Crystal record: AgNiP2O7 (Cc)

The starting structure is that of NaCuP2O7 (Cc), with Cu replaced by Ni, and Na replaced by Ag.

Method
VASP relaxed the atoms and the lattice in PBE+U, with PBE PAW potentials (O, P, Ni_pv, Ag), a 520 eV cutoff, Gaussian smearing of 0.05 eV, U = 6.2 eV on Ni d and 5×5×3 k-points along the computed cell's own vectors. r2SCAN was run once at that geometry, with no U, from the same starting spins. The spins are collinear and spin–orbit coupling is left out, so no moment has an orbital part. An atom's moment is the part within a sphere round it, so the atoms' moments needn't add up to the cell's. In a test, such moments on V to Ni lay typically 0.2 to 0.4 μB from measured ordered moments. In a test, a search of spin orders like the one below ended with antiparallel spins for three in four known antiferromagnets, and with parallel ones for seven in eight ferromagnets.

Computing times, on virtual CPUs of a shared server
Method | k-points | Work | Runs | Total CPU time
PBE+U (VASP) | 5×5×3 | 1 cell of 22 atoms, relaxed | 37 | 42 h
r2SCAN (VASP) | 5×5×3 | 1 cell of 22 atoms, fixed geometry | 1 | 2.5 h
A total includes any relaxation, mostly from another method's geometry, and further runs for band edges, spin states, other properties or references, whose cells and meshes can differ.

The PBE+U formation energy is against the pure elements, each relaxed by the same method but with no U on Ni. It includes the fitted corrections of Wang et al. (2021) that the Materials Project uses: −0.687 eV for each O and −2.541 eV for each Ni. In a test on known compounds, such values lay typically 0.05 eV per atom from measured enthalpies, and over 0.18 in one case of ten. It doesn't show whether the crystal is stable against other compounds.

Structure
The crystal is monoclinic (Cc). Its 22-atom cell in extended XYZ format, in Å:
22
Lattice="8.2446 -2.4971 -0.4072 8.2446 2.4971 -0.4072 -4.1909 0 7.626" pbc="T T T"
O 3.365 1.869 5.572
O 4.531 1.185 3.394
O 4.851 0.292 0.483
O 4.971 -0.127 5.558
O 7.066 0.127 1.745
O 2.756 -0.292 4.296
O 7.07 1.116 4.747
O 5.865 1.866 6.904
O 2.436 -1.185 7.207
O 5.46 -1.869 1.759
O 9.325 0.314 2.918
O 7.23 -0.314 6.731
O 7.96 -1.866 3.091
O 9.166 -1.116 0.934
P 3.807 0.705 4.69
P 5.902 -0.705 0.877
P 6.345 0.715 6.048
P 8.44 -0.715 2.235
Ni 4.288 -1.953 6.884
Ni 6.383 1.953 3.071
Ag 9.516 0.948 4.923
Ag 11.612 -0.948 1.11

Spin moments in μB, in the same order of atoms:
PBE+U: 0.00 −0.07 −0.10 0.01 0.01 −0.10 −0.05 0.00 −0.07 0.00 −0.15 −0.15 0.00 −0.05 0.00 0.00 0.01 0.01 1.80 1.80 −0.42 −0.42
r2SCAN: 0.03 0.02 0.01 0.03 0.03 0.01 0.02 0.04 0.02 0.03 0.02 0.02 0.04 0.02 0.00 0.00 0.00 0.00 1.68 1.68 0.06 0.06

Results
Net spin moment of the 22-atom cell: PBE+U gives 2.00 μB, r2SCAN gives 3.95 μB
Formation energy: PBE+U gives −1.983 eV/atom
Volume: PBE+U gives 13.89 Å³ per atom

In PBE+U the state given has antiparallel spins that don't cancel, and a gap at the computed k-points. Its spins started with sizes of 1 μB on Ni. The crystal was first relaxed from a start with parallel spins, and one other pattern of signs was then tried at that geometry. The first state is the one given. The other had antiparallel spins that cancel, and lay 14 meV per atom of Ni above it. An order that wasn't tried may lie lower. The relaxation kept the symmetry of the atoms and their starting spins. Any distortions of under 0.02 Å were then averaged out. r2SCAN reached another spin state than PBE+U did.